Relaxed structures: HfNiSi2

In HfNiSi2, one Ni atom in 8 was replaced by Fe, Zn or Pt. All runs used one cell of 32 atoms, in which the atoms and the lattice relaxed.

HfNiSi2 (P4/nmm), relaxed in SG4 (VASP):
{"group": "P4/nmm", "origin": 2, "cell": {"a": 3.666, "c": 8.614}, "sites": [["Hf", "2c", 0.25, 0.25, 0.2584], ["Ni", "2a", 0.25, 0.75, 0], ["Si", "2b", 0.25, 0.75, 0.5], ["Si", "2c", 0.25, 0.25, 0.8389]]}

HfNiSi2 (P4/nmm), relaxed in HSE06 (our DFT code):
{"group": "P4/nmm", "origin": 2, "cell": {"a": 3.683, "c": 8.723}, "sites": [["Hf", "2c", 0.25, 0.25, 0.2593], ["Ni", "2a", 0.25, 0.75, 0], ["Si", "2b", 0.25, 0.75, 0.5], ["Si", "2c", 0.25, 0.25, 0.8461]]}

HfNiSi2 (P4/nmm), relaxed in HISS (our DFT code):
{"group": "P4/nmm", "origin": 2, "cell": {"a": 3.675, "c": 8.685}, "sites": [["Hf", "2c", 0.25, 0.25, 0.2585], ["Ni", "2a", 0.25, 0.75, 0], ["Si", "2b", 0.25, 0.75, 0.5], ["Si", "2c", 0.25, 0.25, 0.8482]]}

Fe substituting for Ni in HfNiSi2 (P4/nmm), 1 in 8, relaxed in r2SCAN (our DFT code):
{"group": "I-4m2", "cell": {"a": 7.329, "c": 17.556}, "sites": [["Fe", "2a", 0, 0, 0], ["Hf", "8i", 0, 0.2483, 0.87], ["Hf", "8i", 0, 0.251, 0.3696], ["Ni", "2b", 0, 0, 0.5], ["Ni", "4f", 0, 0.5, 0.5008], ["Ni", "8g", 0.2486, 0.2486, 0.5], ["Si", "2c", 0, 0.5, 0.25], ["Si", "2d", 0, 0.5, 0.75], ["Si", "4e", 0, 0, 0.2503], ["Si", "8h", 0.2493, 0.2507, 0.25], ["Si", "8i", 0, 0.2495, 0.0763], ["Si", "8i", 0, 0.2498, 0.5793]]}

Fe substituting for Ni in HfNiSi2 (P4/nmm), 1 in 8, relaxed in PBEsol (our DFT code):
{"group": "I-4m2", "cell": {"a": 7.316, "c": 17.308}, "sites": [["Fe", "2a", 0, 0, 0], ["Hf", "8i", 0, 0.2483, 0.8708], ["Hf", "8i", 0, 0.2508, 0.3703], ["Ni", "2b", 0, 0, 0.5], ["Ni", "4f", 0, 0.5, 0.5006], ["Ni", "8g", 0.2487, 0.2487, 0.5], ["Si", "2c", 0, 0.5, 0.25], ["Si", "2d", 0, 0.5, 0.75], ["Si", "4e", 0, 0, 0.2504], ["Si", "8h", 0.2492, 0.2508, 0.25], ["Si", "8i", 0, 0.2495, 0.0785], ["Si", "8i", 0, 0.2498, 0.5815]]}

Fe substituting for Ni in HfNiSi2 (P4/nmm), 1 in 8, relaxed in SG4 (VASP):
{"group": "I-4m2", "cell": {"a": 7.321, "c": 17.251}, "sites": [["Fe", "2a", 0, 0, 0], ["Hf", "8i", 0, 0.2483, 0.8711], ["Hf", "8i", 0, 0.2508, 0.3707], ["Ni", "2b", 0, 0, 0.5], ["Ni", "4f", 0, 0.5, 0.5006], ["Ni", "8g", 0.2487, 0.2487, 0.5], ["Si", "2c", 0, 0.5, 0.25], ["Si", "2d", 0, 0.5, 0.75], ["Si", "4e", 0, 0, 0.2504], ["Si", "8h", 0.2492, 0.2508, 0.25], ["Si", "8i", 0, 0.2495, 0.0791], ["Si", "8i", 0, 0.2499, 0.5821]]}

Fe substituting for Ni in HfNiSi2 (P4/nmm), 1 in 8, relaxed in r2SCAN+rVV10 (our DFT code):
{"group": "I-4m2", "cell": {"a": 7.315, "c": 17.482}, "sites": [["Fe", "2a", 0, 0, 0], ["Hf", "8i", 0, 0.2483, 0.8703], ["Hf", "8i", 0, 0.251, 0.3698], ["Ni", "2b", 0, 0, 0.5], ["Ni", "4f", 0, 0.5, 0.5008], ["Ni", "8g", 0.2486, 0.2486, 0.5], ["Si", "2c", 0, 0.5, 0.25], ["Si", "2d", 0, 0.5, 0.75], ["Si", "4e", 0, 0, 0.2503], ["Si", "8h", 0.2493, 0.2507, 0.25], ["Si", "8i", 0, 0.2496, 0.0767], ["Si", "8i", 0, 0.2498, 0.5798]]}

Fe substituting for Ni in HfNiSi2 (P4/nmm), 1 in 8, relaxed in HSE06 (our DFT code):
{"group": "I-4m2", "cell": {"a": 7.332, "c": 17.538}, "sites": [["Fe", "2a", 0, 0, 0], ["Hf", "8i", 0, 0.2465, 0.87], ["Hf", "8i", 0, 0.2508, 0.3699], ["Ni", "2b", 0, 0, 0.5], ["Ni", "4f", 0, 0.5, 0.501], ["Ni", "8g", 0.2482, 0.2482, 0.5], ["Si", "2c", 0, 0.5, 0.25], ["Si", "2d", 0, 0.5, 0.75], ["Si", "4e", 0, 0, 0.2506], ["Si", "8h", 0.2494, 0.2506, 0.25], ["Si", "8i", 0, 0.2498, 0.0757], ["Si", "8i", 0, 0.2508, 0.5791]]}

Fe substituting for Ni in HfNiSi2 (P4/nmm), 1 in 8, relaxed in HISS (our DFT code):
{"group": "I-4m2", "cell": {"a": 7.311, "c": 17.468}, "sites": [["Fe", "2a", 0, 0, 0], ["Hf", "8i", 0, 0.2457, 0.8703], ["Hf", "8i", 0, 0.2504, 0.3701], ["Ni", "2b", 0, 0, 0.5], ["Ni", "4f", 0, 0.5, 0.5011], ["Ni", "8g", 0.2483, 0.2483, 0.5], ["Si", "2c", 0, 0.5, 0.25], ["Si", "2d", 0, 0.5, 0.75], ["Si", "4e", 0, 0, 0.2507], ["Si", "8h", 0.2495, 0.2505, 0.25], ["Si", "8i", 0, 0.2507, 0.0753], ["Si", "8i", 0, 0.2509, 0.5782]]}

Zn substituting for Ni in HfNiSi2 (P4/nmm), 1 in 8, relaxed in r2SCAN (our DFT code):
{"group": "I-4m2", "cell": {"a": 7.33, "c": 17.689}, "sites": [["Hf", "8i", 0, 0.2471, 0.3691], ["Hf", "8i", 0, 0.2476, 0.868], ["Ni", "2b", 0, 0, 0.5], ["Ni", "4f", 0, 0.5, 0.5004], ["Ni", "8g", 0.2492, 0.2492, 0], ["Si", "2c", 0, 0.5, 0.25], ["Si", "2d", 0, 0.5, 0.75], ["Si", "4e", 0, 0, 0.2504], ["Si", "8h", 0.2498, 0.2502, 0.75], ["Si", "8i", 0, 0.2518, 0.5762], ["Si", "8i", 0, 0.2578, 0.083], ["Zn", "2a", 0, 0, 0]]}

Zn substituting for Ni in HfNiSi2 (P4/nmm), 1 in 8, relaxed in PBEsol (our DFT code):
{"group": "I-4m2", "cell": {"a": 7.317, "c": 17.435}, "sites": [["Hf", "8i", 0, 0.2468, 0.3699], ["Hf", "8i", 0, 0.2481, 0.8687], ["Ni", "2b", 0, 0, 0.5], ["Ni", "4f", 0, 0.5, 0.5001], ["Ni", "8g", 0.249, 0.249, 0], ["Si", "2c", 0, 0.5, 0.25], ["Si", "2d", 0, 0.5, 0.75], ["Si", "4e", 0, 0, 0.2504], ["Si", "8h", 0.2497, 0.2503, 0.75], ["Si", "8i", 0, 0.2519, 0.5784], ["Si", "8i", 0, 0.2574, 0.0854], ["Zn", "2a", 0, 0, 0]]}

Zn substituting for Ni in HfNiSi2 (P4/nmm), 1 in 8, relaxed in SG4 (VASP):
{"group": "I-4m2", "cell": {"a": 7.321, "c": 17.38}, "sites": [["Hf", "8i", 0, 0.2467, 0.3703], ["Hf", "8i", 0, 0.2483, 0.8689], ["Ni", "2b", 0, 0, 0.5], ["Ni", "4f", 0, 0.5, 0.0001], ["Ni", "8g", 0.2489, 0.2489, 0], ["Si", "2c", 0, 0.5, 0.25], ["Si", "2d", 0, 0.5, 0.75], ["Si", "4e", 0, 0, 0.2504], ["Si", "8h", 0.2497, 0.2503, 0.75], ["Si", "8i", 0, 0.252, 0.5789], ["Si", "8i", 0, 0.2572, 0.0861], ["Zn", "2a", 0, 0, 0]]}

Zn substituting for Ni in HfNiSi2 (P4/nmm), 1 in 8, relaxed in r2SCAN+rVV10 (our DFT code):
{"group": "I-4m2", "cell": {"a": 7.318, "c": 17.608}, "sites": [["Hf", "8i", 0, 0.247, 0.3694], ["Hf", "8i", 0, 0.2478, 0.8683], ["Ni", "2b", 0, 0, 0.5], ["Ni", "4f", 0, 0.5, 0.5003], ["Ni", "8g", 0.2492, 0.2492, 0], ["Si", "2c", 0, 0.5, 0.25], ["Si", "2d", 0, 0.5, 0.75], ["Si", "4e", 0, 0, 0.2504], ["Si", "8h", 0.2498, 0.2502, 0.75], ["Si", "8i", 0, 0.2518, 0.5767], ["Si", "8i", 0, 0.2577, 0.0835], ["Zn", "2a", 0, 0, 0]]}

Zn substituting for Ni in HfNiSi2 (P4/nmm), 1 in 8, relaxed in HSE06 (our DFT code):
{"group": "I-4m2", "cell": {"a": 7.348, "c": 17.644}, "sites": [["Hf", "8i", 0, 0.2464, 0.3693], ["Hf", "8i", 0, 0.2471, 0.8681], ["Ni", "2b", 0, 0, 0.5], ["Ni", "4f", 0, 0.5, 0.5002], ["Ni", "8g", 0.2494, 0.2494, 0], ["Si", "2c", 0, 0.5, 0.25], ["Si", "2d", 0, 0.5, 0.75], ["Si", "4e", 0, 0, 0.2504], ["Si", "8h", 0.2497, 0.2503, 0.75], ["Si", "8i", 0, 0.2526, 0.5751], ["Si", "8i", 0, 0.2593, 0.0833], ["Zn", "2a", 0, 0, 0]]}

Zn substituting for Ni in HfNiSi2 (P4/nmm), 1 in 8, relaxed in HISS (our DFT code):
{"group": "I-4m2", "cell": {"a": 7.337, "c": 17.534}, "sites": [["Hf", "8i", 0, 0.2458, 0.3697], ["Hf", "8i", 0, 0.2471, 0.8686], ["Ni", "2b", 0, 0, 0.5], ["Ni", "4f", 0, 0.5, 0.5001], ["Ni", "8g", 0.249, 0.249, 0], ["Si", "2c", 0, 0.5, 0.25], ["Si", "2d", 0, 0.5, 0.75], ["Si", "4e", 0, 0, 0.2504], ["Si", "8h", 0.2497, 0.2503, 0.75], ["Si", "8i", 0, 0.2527, 0.5741], ["Si", "8i", 0, 0.2599, 0.0824], ["Zn", "2a", 0, 0, 0]]}

Pt substituting for Ni in HfNiSi2 (P4/nmm), 1 in 8, relaxed in r2SCAN (our DFT code):
{"group": "I-4m2", "cell": {"a": 7.359, "c": 17.663}, "sites": [["Hf", "8i", 0, 0.2452, 0.3683], ["Hf", "8i", 0, 0.2516, 0.8686], ["Ni", "2b", 0, 0, 0.5], ["Ni", "4f", 0, 0.5, 0.0003], ["Ni", "8g", 0.2488, 0.2488, 0.5], ["Pt", "2a", 0, 0, 0], ["Si", "2c", 0, 0.5, 0.25], ["Si", "2d", 0, 0.5, 0.75], ["Si", "4e", 0, 0, 0.2492], ["Si", "8h", 0.2498, 0.2502, 0.75], ["Si", "8i", 0, 0.2506, 0.5775], ["Si", "8i", 0, 0.2602, 0.0818]]}

Pt substituting for Ni in HfNiSi2 (P4/nmm), 1 in 8, relaxed in PBEsol (our DFT code):
{"group": "I-4m2", "cell": {"a": 7.342, "c": 17.42}, "sites": [["Hf", "8i", 0, 0.2451, 0.3691], ["Hf", "8i", 0, 0.2515, 0.8695], ["Ni", "2b", 0, 0, 0.5], ["Ni", "4f", 0, 0.5, 0.0007], ["Ni", "8g", 0.249, 0.249, 0.5], ["Pt", "2a", 0, 0, 0], ["Si", "2c", 0, 0.5, 0.25], ["Si", "2d", 0, 0.5, 0.75], ["Si", "4e", 0, 0, 0.2492], ["Si", "8h", 0.2498, 0.2502, 0.75], ["Si", "8i", 0, 0.2509, 0.5796], ["Si", "8i", 0, 0.2597, 0.0844]]}

Pt substituting for Ni in HfNiSi2 (P4/nmm), 1 in 8, relaxed in SG4 (VASP):
{"group": "I-4m2", "cell": {"a": 7.347, "c": 17.349}, "sites": [["Hf", "8i", 0, 0.245, 0.3695], ["Hf", "8i", 0, 0.2515, 0.8699], ["Ni", "2b", 0, 0, 0.5], ["Ni", "4f", 0, 0.5, 0.0009], ["Ni", "8g", 0.2492, 0.2492, 0.5], ["Pt", "2a", 0, 0, 0], ["Si", "2c", 0, 0.5, 0.25], ["Si", "2d", 0, 0.5, 0.75], ["Si", "4e", 0, 0, 0.2492], ["Si", "8h", 0.2497, 0.2503, 0.75], ["Si", "8i", 0, 0.251, 0.5801], ["Si", "8i", 0, 0.2593, 0.0852]]}

Pt substituting for Ni in HfNiSi2 (P4/nmm), 1 in 8, relaxed in r2SCAN+rVV10 (our DFT code):
{"group": "I-4m2", "cell": {"a": 7.344, "c": 17.591}, "sites": [["Hf", "8i", 0, 0.2452, 0.3686], ["Hf", "8i", 0, 0.2516, 0.8689], ["Ni", "2b", 0, 0, 0.5], ["Ni", "4f", 0, 0.5, 0.0004], ["Ni", "8g", 0.2489, 0.2489, 0.5], ["Pt", "2a", 0, 0, 0], ["Si", "2c", 0, 0.5, 0.25], ["Si", "2d", 0, 0.5, 0.75], ["Si", "4e", 0, 0, 0.2492], ["Si", "8h", 0.2498, 0.2502, 0.75], ["Si", "8i", 0, 0.2507, 0.578], ["Si", "8i", 0, 0.2601, 0.0824]]}

Pt substituting for Ni in HfNiSi2 (P4/nmm), 1 in 8, relaxed in HSE06 (our DFT code):
{"group": "I-4m2", "cell": {"a": 7.39, "c": 17.546}, "sites": [["Hf", "8i", 0, 0.2442, 0.3689], ["Hf", "8i", 0, 0.2514, 0.8695], ["Ni", "2b", 0, 0, 0.5], ["Ni", "4f", 0, 0.5, 0.0005], ["Ni", "8g", 0.2495, 0.2495, 0], ["Pt", "2a", 0, 0, 0], ["Si", "2c", 0, 0.5, 0.25], ["Si", "2d", 0, 0.5, 0.75], ["Si", "4e", 0, 0, 0.249], ["Si", "8h", 0.2498, 0.2502, 0.75], ["Si", "8i", 0, 0.2502, 0.5763], ["Si", "8i", 0, 0.2609, 0.0813]]}

Pt substituting for Ni in HfNiSi2 (P4/nmm), 1 in 8, relaxed in HISS (our DFT code):
{"group": "I-4m2", "cell": {"a": 7.375, "c": 17.467}, "sites": [["Hf", "8i", 0, 0.2439, 0.3692], ["Hf", "8i", 0, 0.2517, 0.87], ["Ni", "2b", 0, 0, 0.5], ["Ni", "4f", 0, 0.5, 0.0005], ["Ni", "8g", 0.2484, 0.2484, 0], ["Pt", "2a", 0, 0, 0], ["Si", "2c", 0, 0.5, 0.25], ["Si", "2d", 0, 0.5, 0.75], ["Si", "4e", 0, 0, 0.2489], ["Si", "8h", 0.2498, 0.2502, 0.75], ["Si", "8i", 0, 0.2497, 0.5749], ["Si", "8i", 0, 0.2615, 0.0805]]}
